Crystal record: CuAg4In3 (P-6m2)

CuAg4In3 was built from AuAg4In3 (P-6m2; itself made from Ag by substitution) by replacing Au by Cu.

Our DFT code relaxed the cell in r2SCAN, with our DFT code's soft PAW datasets, plane waves to 500 eV, Gaussian smearing of 0.1 eV. A copy was also relaxed with the hybrid HSE06 (our DFT code), PBEsol (our DFT code) and the machine-learned potential PET-OMat-S.

Computing times, on virtual CPUs of a shared AMD EPYC server
Method | k-points | One run
r2SCAN (our DFT code) | 14×14×2 | 88 s on 1 CPU
r2SCAN (VASP) | 14×14×2 | not given
PBEsol (our DFT code) | 14×14×2 | 44 s on 1 CPU
MS-B86bl (VASP) | 14×14×2 | not given
r2SCAN+SOC (our DFT code) | 14×14×2 | 2.3 min on 2 CPUs
HSE06 (our DFT code) | 11×11×2 | 56 s on 8 CPUs
HSEsol (our DFT code) | 11×11×2 | 67 s on 6 CPUs
PET-OMat-S | n/a | under 1 s on 1 CPU
One run is the wall time to compute the 8-atom cell from scratch, at fixed geometry with those k-points, plus any analysis of its bands, orbitals and charges, which differs between methods.

HSE06 tends to make a metal's bands too wide and its moments too large, so a GGA is often nearer to measurement. The density of states is a broadened average over interpolated bands, and can be 20% or more from the value at the Fermi level itself.

The crystal is hexagonal (P-6m2). Its primitive cell in POSCAR format:
CuAg4In3
1.0
3.0554 0 0
-1.5277 2.646 0
0 0 19.4355
Ag In Cu
4 3 1
Direct
0 0 0.6026
0.3333 0.6667 0.7194
0 0 0.3974
0.3333 0.6667 0.2806
0 0 0.8464
0.6667 0.3333 0
0 0 0.1536
0.6667 0.3333 0.5

Property | r2SCAN | HSE06 | PBEsol | PET-OMat-S
Formation energy (eV/atom) | 0.115 | 0.091 | 0.113 | 0.089
Volume per atom (Å³) | 19.64 | 20.22 | 18.97 | 20.47
Bulk modulus (GPa) | n/a | n/a | n/a | 60
Density of states at E_F (states/eV per atom) | 0.38 | 0.33 | 0.37 | n/a
Highest phonon at Γ (cm⁻¹) | n/a | n/a | 205 | 190

It has no band gap in r2SCAN. It has none in HSE06 or HSEsol either. With 18×18×3 k-points in place of 14×14×2, r2SCAN gives a density of states at E_F of 0.31 states/eV per atom.

At 0 K, PBEsol finds an imaginary vibration in a supercell of 400 atoms, which may only come from too few k-points. In r2SCAN it is unstable against its elements.